Relaxed structures: Hf2TiNbN4

Biaxial strain was applied to Hf2TiNbN4 in the (100) plane. Positive strain is tensile. Indices refer to the conventional cell of the ordered crystal (Pmmm). On the tetragonal axes of the simpler crystal in which Ti and Nb aren't told apart, (100) is of the type {100}. The atoms and the rest of the lattice relaxed, so that the only stress is the imposed one.

Hf2TiNbN4 (Pmmm), -2% biaxial strain in the (100) plane, relaxed in PBEsol (Quantum ESPRESSO):
{"group": "Pmmm", "cell": {"a": 3.156, "b": 4.317, "c": 6.125}, "sites": [["Hf", "2q", 0, 0, 0.2497], ["N", "1b", 0.5, 0, 0], ["N", "1d", 0.5, 0, 0.5], ["N", "2r", 0, 0.5, 0.2394], ["Nb", "1h", 0.5, 0.5, 0.5], ["Ti", "1f", 0.5, 0.5, 0]]}

Hf2TiNbN4 (Pmmm), -1% biaxial strain in the (100) plane, relaxed in PBEsol (Quantum ESPRESSO):
{"group": "Pmmm", "cell": {"a": 3.131, "b": 4.361, "c": 6.188}, "sites": [["Hf", "2q", 0, 0, 0.2495], ["N", "1b", 0.5, 0, 0], ["N", "1d", 0.5, 0, 0.5], ["N", "2r", 0, 0.5, 0.2391], ["Nb", "1h", 0.5, 0.5, 0.5], ["Ti", "1f", 0.5, 0.5, 0]]}

Hf2TiNbN4 (Pmmm), +1% biaxial strain in the (100) plane, relaxed in PBEsol (Quantum ESPRESSO):
{"group": "Pmmm", "cell": {"a": 3.084, "b": 4.449, "c": 6.313}, "sites": [["Hf", "2q", 0, 0, 0.2491], ["N", "1b", 0.5, 0, 0], ["N", "1d", 0.5, 0, 0.5], ["N", "2r", 0, 0.5, 0.2385], ["Nb", "1h", 0.5, 0.5, 0.5], ["Ti", "1f", 0.5, 0.5, 0]]}

Hf2TiNbN4 (Pmmm), +2% biaxial strain in the (100) plane, relaxed in PBEsol (Quantum ESPRESSO):
{"group": "Pmmm", "cell": {"a": 3.063, "b": 4.493, "c": 6.375}, "sites": [["Hf", "2q", 0, 0, 0.2489], ["N", "1b", 0.5, 0, 0], ["N", "1d", 0.5, 0, 0.5], ["N", "2r", 0, 0.5, 0.2382], ["Nb", "1h", 0.5, 0.5, 0.5], ["Ti", "1f", 0.5, 0.5, 0]]}

Hf2TiNbN4 (Pmmm), +2% biaxial strain in the (100) plane, other dimensions held, relaxed in PBEsol (Quantum ESPRESSO):
{"group": "Pmmm", "cell": {"a": 3.106, "b": 4.493, "c": 6.375}, "sites": [["Hf", "2q", 0, 0, 0.2491], ["N", "1b", 0.5, 0, 0], ["N", "1d", 0.5, 0, 0.5], ["N", "2r", 0, 0.5, 0.2387], ["Nb", "1h", 0.5, 0.5, 0.5], ["Ti", "1f", 0.5, 0.5, 0]]}
